Orthorhombic Be2Mg3O5 from first principles

This crystal was built from Be2Zn3O5 (Imm2; itself made from ZnO by substitution) by replacing Zn by Mg.

Structure relaxed by PBEsol in the program VASP. Also run on that structure: the hybrid HSE06@PBE (GPAW) and LAK (VASP). Relaxed separately: the machine-learned potential MACE-MPA-0+D3(BJ).

Computing times, on virtual CPUs of a shared server
Method | k-points | One run
PBEsol (VASP) | 9×9×9 | not given
LAK (VASP) | 9×9×9 | not given
HSE06@PBE (GPAW) | 5×5×5 | 24 min on 8 CPUs
MACE-MPA-0+D3(BJ) | n/a | under 1 s on 1 CPU
One run is the wall time to compute the 10-atom cell from scratch, at fixed geometry with those k-points, plus any analysis of its bands, orbitals and charges, which differs between methods.

The crystal is orthorhombic, Imm2 (No. 44), with a = 3.041 Å, b = 15.977 Å, c = 3.924 Å. Its sites are Be 4d (0, 0.2924, 0.979); O 2a (0, 0, 0.807), 4d (0, 0.3854, 0.803), 4d (0, 0.2154, 0.703); Mg 4d (0, 0.1146, 0.991), 2b (1/2, 0, 0.493). Mg has 4 O at 1.95 to 1.98 Å; Be has 4 O at 1.64 to 1.76 Å.

Band gap (eV): PBEsol gives 4.05, HSE06@PBE gives 5.82, LAK gives 5.11
Formation energy (eV/atom): PBEsol gives −2.647, MACE-MPA-0+D3(BJ) gives −2.753
Volume per atom (Å³): PBEsol gives 9.53, MACE-MPA-0+D3(BJ) gives 9.63
Bulk modulus (GPa): MACE-MPA-0+D3(BJ) gives 122
Harmonic-mean electron mass (m_e): PBEsol gives 0.394

In PBEsol the gap is direct; the valence edge is mainly O p; the conduction edge is mainly O s and Mg s.

At 0 K, MACE-MPA-0+D3(BJ) finds no imaginary vibration in a supercell of 80 atoms.